Crystal record: Pb2NiMoO6 (Fm-3m)

Pb2NiMoO6 was derived from Sr2NiMoO6 (Fm-3m) by replacing Sr by Pb.

Method
PBEsol: plane-wave DFT (Quantum ESPRESSO), gave the structure
HSEsol: hybrid DFT (VASP), at the PBEsol geometry
LDA+U: all-electron DFT (FLEUR; U = 7 eV on Ni 3d (fully localised limit, J = 0)), at the PBEsol geometry
PBE+U: local-orbital DFT (SIESTA; U = 5.5 eV on Ni 3d), at the PBEsol geometry

Computing times, on virtual CPUs of a shared server
Method | k-points | One run
PBEsol (Quantum ESPRESSO) | 5×5×5 | 3.8 min on 2 CPUs
PBE+U (SIESTA) | 5×5×5 | not given
LDA+U (FLEUR) | 5×5×5 | not given
LAK (VASP) | 5×5×5 | not given
HSEsol (VASP) | 3×3×3 | not given
One run is the wall time to compute the 10-atom cell from scratch, at fixed geometry with those k-points, plus any analysis of its bands, orbitals and charges, which differs between methods.

A machine-learned potential finds that this structure, once disturbed, distorts and gains at least 13 meV per atom. The HSEsol k-mesh misses a band edge, which was reached by a step of 0.29 eV along the PBEsol bands. Spin-orbit coupling is left out of the properties listed below, though the crystal holds Pb. The spins were started parallel, and another order may lie lower.

Structure
Cubic, Fm-3m (No. 225), with a = 7.859 Å
O 24e (0, 0, 0.256)
Ni 4a (0, 0, 0)
Pb 8c (1/4, 1/4, 1/4)
Mo 4b (0, 0, 1/2)

Ni has 6 O at 2.01 Å; Mo has 6 O at 1.92 Å.

Properties
Band gap (eV): PBEsol gives 0.65, HSEsol gives 2.65, LDA+U gives 1.69, PBE+U gives 1.64
Formation energy (eV/atom): PBEsol gives −1.413
Spin moment per atom (μB): PBEsol gives 0.20, HSEsol gives 0.20, LDA+U gives 0.20, PBE+U gives 0.20
Volume per atom (Å³): PBEsol gives 12.14

In PBEsol the valence edge is mainly O p and Ni d; the conduction edge is mainly Ni d.

Stability
At 0 K, the machine-learned potential PET-OMat-S finds it unstable, with imaginary vibration at the zone centre (down to 122i cm⁻¹).